Computed properties of RbVBr6 (C2/m)

RbVBr6 was derived from CsVCl6 (C2/m) by replacing Cl by Br, then replacing Cs by Rb.

Structure relaxed by r2SCAN in our DFT code. Relaxed separately: the hybrid HSE06 (our DFT code), PBEsol (our DFT code) and the machine-learned potential PET-OMat-S.

Computing times, on virtual CPUs of a shared AMD EPYC server
Method | k-points | One run
r2SCAN (our DFT code) | 5×5×4 | 52 s on 1 CPU
PBEsol (our DFT code) | 5×5×4 | 36 s on 1 CPU
r2SCAN+rVV10 (VASP) | 5×5×4 | not given
HSE06 (our DFT code) | 5×5×4 | 54 s on 4 CPUs
DD-r2SCANH (our DFT code) | 3×3×2 | 75 s on 1 CPU
PET-OMat-S | n/a | under 1 s on 1 CPU
One run is the wall time to compute the 8-atom cell from scratch, at fixed geometry with those k-points, plus any analysis of its bands, orbitals and charges, which differs between methods. One run of DD-r2SCANH (our DFT code) leaves out the run for its permittivity.

The formation energy's elemental references include the Br2 molecule.

The crystal is monoclinic, C2/m (No. 12), with a = 10.389 Å, b = 7.439 Å, c = 8.763 Å, β = 125.6°. Its sites are Br 4i (0.2752, 0, 0.511), 8j (0.3747, 0.234, 0.256); V 2d (0, 1/2, 1/2); Rb 2a (0, 0, 0). V has 6 Br at 2.39 to 2.46 Å.

At 0 K, r2SCAN finds no imaginary vibration at the zone centre, though PBEsol finds almost no stiffness against one strain.

Property | Method and value
Band gap (eV) | r2SCAN gives 0.48, HSE06 gives 1.38, PBEsol gives 0.17
Formation energy (eV/atom) | r2SCAN gives −1.191, HSE06 gives −1.041, PBEsol gives −1.067, PET-OMat-S gives −1.071
Volume per atom (Å³) | r2SCAN gives 34.43, HSE06 gives 37.10, PBEsol gives 32.27, PET-OMat-S gives 37.05
Highest TO phonon at Γ (cm⁻¹) | r2SCAN gives 240, HSE06 gives 256, PBEsol gives 224, PET-OMat-S gives 239

In r2SCAN the gap is nearly direct; the valence edge is mainly Br p; the conduction edge is mainly V d.